Hg4S2SeTe (Pmmm)

This crystal was derived from Pb4S2SeTe (Pmmm; itself made from Pb2STe by substitution) by replacing Pb by Hg.

Method
Structure relaxed by r2SCAN in the program VASP. Relaxed separately: PBEsol (VASP) and the machine-learned potential SevenNet-0.

Computing times, on virtual CPUs of a shared server
Method | k-points | One run
r2SCAN (VASP) | 9×6×4 | not given
r2SCAN (GPAW) | 9×6×4 | 2.8 min on 8 CPUs
PBEsol (VASP) | 9×6×4 | not given
SevenNet-0 | n/a | under 1 s on 1 CPU
One run is the wall time to compute the 8-atom cell from scratch, at fixed geometry with those k-points, plus any analysis of its bands, orbitals and charges, which differs between methods.

A machine-learned potential finds that this structure, once disturbed, distorts and gains at least 113 meV per atom. The density of states is a broadened average over interpolated bands, and can be 20% or more from the value at the Fermi level itself. The formation energy's elemental references include the S8 molecule.

Properties
Method | Formation energy (eV/atom) | Volume per atom (Å³) | Density of states at E_F (states/eV per atom)
r2SCAN | −0.026 | 23.72 | 0.39
PBEsol | −0.035 | 22.86 | 0.43
SevenNet-0 | 0.015 | 24.64 | n/a

It has no band gap in r2SCAN. In GPAW, r2SCAN gives a formation energy of −0.084 eV/atom. With 12×8×6 k-points in place of 9×6×4, r2SCAN gives a density of states at E_F of 0.43 states/eV per atom.

Stability
At 0 K, SevenNet-0 finds it unstable, with imaginary vibration at the zone centre (down to 163i cm⁻¹).

Structure
data_Hg4S2SeTe
_symmetry_space_group_name_H-M 'Pmmm'
_symmetry_Int_Tables_number 47
_cell_length_a 4.035
_cell_length_b 5.809
_cell_length_c 8.095
_cell_angle_alpha 90
_cell_angle_beta 90
_cell_angle_gamma 90
loop_
_atom_site_label
_atom_site_fract_x
_atom_site_fract_y
_atom_site_fract_z
S1 0 0.5 0.2397
Se1 0.5 0 0
Te1 0.5 0 0.5
Hg1 0 0 0.2368
Hg2 0.5 0.5 0
Hg3 0.5 0.5 0.5